Crystal record: CuScCl4 (P2/m)

CuScCl4 was built from CuInI4 (P2/m; itself made from PbI2 by substitution) by replacing I by Cl, then replacing In by Sc.

We optimised the atoms and lattice with plane-wave PBE+D3(BJ), keeping the symmetry. We then ran the hybrid HSEsol on the result. For comparison we relaxed it with the machine-learned potential PET-OMAD-S+D3(BJ).

Computing times, on virtual CPUs of a shared Intel Xeon (Granite Rapids) server
Method | k-points | One run
PBE+D3(BJ) | 5×7×4 | 57 s on 1 CPU
r2SCAN | 5×7×4 | 55 s on 1 CPU
HSEsol | 3×4×3 | 3.2 min on 1 CPU
PET-OMAD-S+D3(BJ) | n/a | under 1 s on 1 CPU
One run is the wall time to compute the 6-atom cell from scratch, at fixed geometry with those k-points, plus any analysis of its bands, orbitals and charges, which differs between methods.

A machine-learned potential finds that this structure, once disturbed, distorts and gains at least 29 meV per atom.

The crystal is monoclinic (P2/m). Its primitive cell in JSON:
{"lattice_angstrom": [[5.8562, 0.0, 0.2291], [0.0, 3.6263, 0.0], [0.2503, 0.0, 6.2939]], "species": ["Cu", "Sc", "Cl", "Cl", "Cl", "Cl"], "fractional": [[0.0, 0.5, 0.5], [0.0, 0.0, 0.0], [0.2578, 0.5, 0.8427], [0.7797, 0.0, 0.6809], [0.2203, 0.0, 0.3191], [0.7422, 0.5, 0.1573]]}

Sc has 6 Cl at 2.47 to 2.51 Å; Cu has 6 Cl at 2.45 to 2.73 Å.

Method | Band gap (eV) | Formation energy (eV/atom) | Volume per atom (Å³) | Highest TO phonon at Γ (cm⁻¹)
PBE+D3(BJ) | 0.51 | −1.585 | 22.24 | 327
HSEsol | 2.04 | n/a | n/a | n/a
PET-OMAD-S+D3(BJ) | n/a | −1.585 | 20.31 | 340

In PBE+D3(BJ) the gap is direct; the valence edge is mainly Cu d; the conduction edge is mainly Sc d.

At 0 K, PBE+D3(BJ) finds it unstable against strain.